Crystal record: Ho2Mn6Fe11 (R-3m)

The starting structure is that of Ce2Fe17 (R-3m), with Ce replaced by Ho, and the Fe on one of its sites replaced by Mn.

Method
VASP relaxed the atoms and the lattice in PBE, with PBE PAW potentials (Mn_pv, Fe_pv, Ho_3), a 520 eV cutoff, Gaussian smearing of 0.1 eV and 4×4×4 k-points along the computed cell's own vectors. The spins are collinear and spin–orbit coupling is left out, so no moment has an orbital part. An atom's moment is the part within a sphere round it, so the atoms' moments needn't add up to the cell's. In a test, such moments on V to Ni lay typically 0.2 to 0.4 μB from measured ordered moments.

Computing times, on virtual CPUs of a shared Intel Xeon server
Method | k-points | Work | Runs | Total CPU time
PBE (VASP) | 4×4×4 | 1 cell of 19 atoms, relaxed | 4 | 2.3 h
A total includes any relaxation, mostly from another method's geometry, and further runs for band edges, spin states, other properties or references, whose cells and meshes can differ.

The 4f electrons of Ho are frozen in the core, as in Ho³⁺, so no computed moment includes theirs. By Hund's rules the free ion has 10 μB, from spin and orbit together, and a crystal's field can lower that. The PBE formation energy is against the pure elements, each relaxed by the same method, and has no fitted corrections. In a test on known compounds, such values lay typically 0.05 eV per atom from measured enthalpies, and over 0.18 in one case of ten. It doesn't show whether the crystal is stable against other compounds.

Results
Property | Method and value
Net spin moment of the 19-atom cell, without the 4f electrons of Ho | PBE gives 14.89 μB
Formation energy | PBE gives 0.010 eV/atom
Volume | PBE gives 12.73 Å³ per atom

In PBE the state given has antiparallel spins that don't cancel, and no gap or one of under 0.1 eV. Its spins started with sizes of 4 μB on Mn and 3 μB on Fe. The crystal was relaxed from a start with parallel spins. No other order was tried, so the true one is left open. The relaxation kept the symmetry of the atoms and their starting spins. Any distortions of under 0.02 Å were then averaged out.

Structure
The crystal is trigonal (R-3m). Its 19-atom cell in fractional coordinates:
a, b, c = 6.262, 6.262, 6.262 Å; α, β, γ = 84.09°, 84.09°, 84.09°
Mn 0.2743 0.7257 0
Mn 0 0.2743 0.7257
Mn 0.7257 0 0.2743
Mn 0.7257 0.2743 0
Mn 0 0.7257 0.2743
Mn 0.2743 0 0.7257
Fe 0.3513 0.3513 0.8541
Fe 0.3513 0.8541 0.3513
Fe 0.0998 0.0998 0.0998
Fe 0.9002 0.9002 0.9002
Fe 0 0 0.5
Fe 0.5 0 0
Fe 0 0.5 0
Fe 0.6487 0.1459 0.6487
Fe 0.6487 0.6487 0.1459
Fe 0.1459 0.6487 0.6487
Fe 0.8541 0.3513 0.3513
Ho 0.6536 0.6536 0.6536
Ho 0.3464 0.3464 0.3464

Spin moments in μB, without the 4f electrons of Ho, in the same order of atoms:
PBE: −0.58 −0.58 −0.58 −0.58 −0.58 −0.58 1.95 1.95 2.08 2.08 1.06 1.06 1.06 1.95 1.95 1.95 1.95 −0.20 −0.20